Crystal record: In2GaSbN4 (Amm2)

In2GaSbN4 was built from In2GaAlN4 (Amm2; itself made from InN by substitution) by replacing Al by Sb.

VASP relaxed the cell in r2SCAN, with PBE PAW potentials (N, Ga_d, In_d, Sb), a 520 eV cutoff, Gaussian smearing of 0.1 eV. A copy was also relaxed with PBEsol (VASP) and the machine-learned potential PET-OMat-S.

Computing times, on virtual CPUs of a shared Intel Xeon server
Method | k-points | One run
r2SCAN (VASP) | 12×7×7 | 4.9 min on 2 CPUs
PBEsol (VASP) | 12×7×7 | 4.4 min on 1 CPU
LAK (VASP) | 12×7×7 | 6.6 min on 2 CPUs
r2SCAN-L (VASP) | 12×7×7 | 1.7 min on 4 CPUs
HSE06 (VASP) | 12×6×6 | 37 min on 16 CPUs
PET-OMat-S | n/a | under 1 s on 1 CPU
One run is the wall time to compute the 8-atom cell from scratch, at fixed geometry with those k-points, plus any analysis of its bands, orbitals and charges, which differs between methods. HSE06 (VASP) takes its exact exchange from every second k-point along each axis.

The density of states is a broadened average over interpolated bands, and can be 20% or more from the value at the Fermi level itself.

{"space_group": "Amm2 (No. 38)", "abc_angstrom": [3.364, 7.568, 9.263], "angles": [90, 90, 90], "sites": [["N", "4d", 0, 0.2885, 0.3928], ["N", "2b", 0.5, 0, 0.614], ["N", "2b", 0.5, 0, 0.1268], ["Sb", "2a", 0, 0, 0.4667], ["Ga", "2a", 0, 0, 0.0083], ["In", "4e", 0.5, 0.255, 0.2493]]}

At 0 K, PBEsol finds no imaginary vibration at the zone centre. In r2SCAN it is unstable against its elements.

Property | r2SCAN | PBEsol | PET-OMat-S
Formation energy (eV/atom) | 0.075 | 0.098 | 0.164
Volume per atom (Å³) | 14.74 | 14.63 | 15.22
Bulk modulus (GPa) | n/a | n/a | 106
Density of states at E_F (states/eV per atom) | 0.12 | 0.18 | n/a
Highest phonon at Γ (cm⁻¹) | n/a | 629 | 600

It has no band gap in r2SCAN. It has none in HSE06 either. The tight-binding model GFN1-xTB has no result, as it relaxes the crystal to another structure.